Cubic Ni2PbO4 from first principles

This crystal was derived from Ni2GeO4 (Fd-3m) by replacing Ge by Pb.

How was it computed?
We optimised the atoms and lattice with plane-wave r2SCAN in our DFT code, keeping the symmetry. For comparison we relaxed it with PBEsol (our DFT code).

Computing times, on virtual CPUs of a shared AMD EPYC server
Method | k-points | One run
r2SCAN (our DFT code) | 7×7×7 | 84 s on 1 CPU
PBEsol (our DFT code) | 7×7×7 | 47 s on 1 CPU
mBEEF (VASP) | 7×7×7 | not given
r2SCAN+rVV10 (our DFT code) | 7×7×7 | 45 s on 1 CPU
HISS (our DFT code) | 7×7×7 | 79 s on 16 CPUs
HSE06 (our DFT code) | 7×7×7 | 72 s on 16 CPUs
PBEsol+DMFT (w2dynamics) | 10×10×10 | not given
One run is the wall time to compute the 14-atom cell from scratch, at fixed geometry with those k-points, plus any analysis of its bands, orbitals and charges, which differs between methods. DMFT's k-points and times are for primitive cells, which can have fewer atoms, and one run covers its bands and all the iterations of its loop.

r2SCAN tends to overstate a metal's moments. r2SCAN often misses the gap of magnetic compounds like this one. The density of states is a broadened average over interpolated bands, and can be 20% or more from the value at the Fermi level itself. Bulk Ni2PbO4 was computed with parallel spins. At its relaxed geometry under PBEsol, the lower of two antiparallel starts ends about 25 meV per magnetic atom higher, and no other order was tried. That test may not hold for r2SCAN, which finds much larger moments.

Where are the atoms?
The crystal is cubic (Fd-3m). Its primitive cell in extended XYZ format, in Å:
14
Lattice="0 4.3391 4.3391 4.3391 0 4.3391 4.3391 4.3391 0" pbc="T T T"
O 7.462 7.462 7.462
O 3.386 3.386 3.386
O 3.386 5.292 5.292
O 7.462 5.556 5.556
O 5.556 5.556 7.462
O 5.292 5.292 3.386
O 5.292 3.386 5.292
O 5.556 7.462 5.556
Ni 5.424 5.424 5.424
Ni 5.424 3.254 3.254
Ni 3.254 3.254 5.424
Ni 3.254 5.424 3.254
Pb 0 0 0
Pb 2.17 2.17 2.17

What is known of its stability?
At 0 K, r2SCAN finds no imaginary vibration at the zone centre, though PBEsol finds it unstable, with imaginary vibration at the zone centre (down to 98i cm⁻¹).

What does the calculation predict?
Property | r2SCAN | PBEsol
Formation energy (eV/atom) | −1.099 | n/a
Spin moment per atom (μB) | 0.57 | 0.29
Volume per atom (Å³) | 11.67 | n/a
Density of states within 0.4 eV of E_F (states/eV per atom) | 0.23 | 0.52

It has no band gap in r2SCAN, and the states at the Fermi level are mainly O p and Ni d. Dynamical mean-field theory (PBEsol+DMFT in w2dynamics; U = 8.9 eV and J = 0.93 eV on Ni d; a static U of 8 eV on O p) describes the paramagnet at 600 K. Such results depend on U and J, and a gap is typically 0.6 eV off. The paramagnet is an insulator, whose gap is set by a wide band with few states. It has a gap of about 0.8 eV and unscreened d moments of up to 1.8 μB.